CaAu4Sb (F-43m)

CaAu4Sb was modelled from SrAu4Sb (F-43m) by replacing Sr by Ca.

Structure relaxed by PBEsol in a DFT program. Relaxed separately: the hybrid HSE06.

Computing times, on virtual CPUs of a shared AMD EPYC server
Method | k-points | One run
PBEsol | 9×9×9 | 24 s on 1 CPU
HSE06 | 7×7×7 | 47 s on 6 CPUs
One run is the wall time to compute the 6-atom cell from scratch, at fixed geometry with those k-points, plus any analysis of its bands, orbitals and charges, which differs between methods.

A machine-learned potential finds that this structure, once disturbed, distorts and gains at least 8 meV per atom. The plasma energy is the unscreened one, from the bands' slopes on the Fermi surface, which was sampled on a fine grid of its own, and not on the k-mesh. It is not the plasmon's energy, which is shifted by transitions between bands. Among metals that have been measured, Drude fits to optical data mostly come within 10% of such values for simple and noble metals. They are up to about 40% lower for transition metals and their compounds, and lower still for strongly correlated ones. Spin-orbit coupling can matter with Au: in tests on metals with 5d elements, it lowered the plasma energy by 5% typically and 17% at most. The product ρλ of resistivity and mean free path follows from the Fermi surface alone, which was sampled on a fine grid of its own, and not on the k-mesh. It assumes one mean free path λ for all electrons, and gives neither ρ nor λ by itself. The smaller it is, the less resistivity a thin film's or wire's surfaces add. As a guide to real films it is rough: among metals that have been measured, fits to resistivity against thickness match it for some, and are larger for most, at times tenfold. Spin-orbit coupling can matter with Au: in tests on W and Pt, it raised ρλ by 10 to 25%. HSE06 tends to make a metal's bands too wide and its moments too large, so a GGA is often nearer to measurement.

The crystal is cubic (F-43m). Its primitive cell in fractional coordinates:
a, b, c = 5.562, 5.562, 5.562 Å; α, β, γ = 60°, 60°, 60°
Ca 0 0 0
Sb 0.75 0.75 0.75
Au 0.3747 0.8758 0.3747
Au 0.3747 0.3747 0.8758
Au 0.3747 0.3747 0.3747
Au 0.8758 0.3747 0.3747

Property | PBEsol | HSE06
Formation energy (eV/atom) | −0.408 | −0.397
Volume per atom (Å³) | 20.28 | 20.96
Drude plasma energy (mean over directions), in eV | 3.61 | n/a
Resistivity times mean free path, ρλ (mean over directions), in 10⁻¹⁶ Ω m² | 20.6 | n/a

It has no band gap in PBEsol, and the states at the Fermi level are mainly Sb p and Au s. It has none in HSE06 either.

At 0 K, PBEsol finds no imaginary vibration at the zone centre, though the machine-learned potential PET-OMat-S finds a vibration that is very soft or unstable.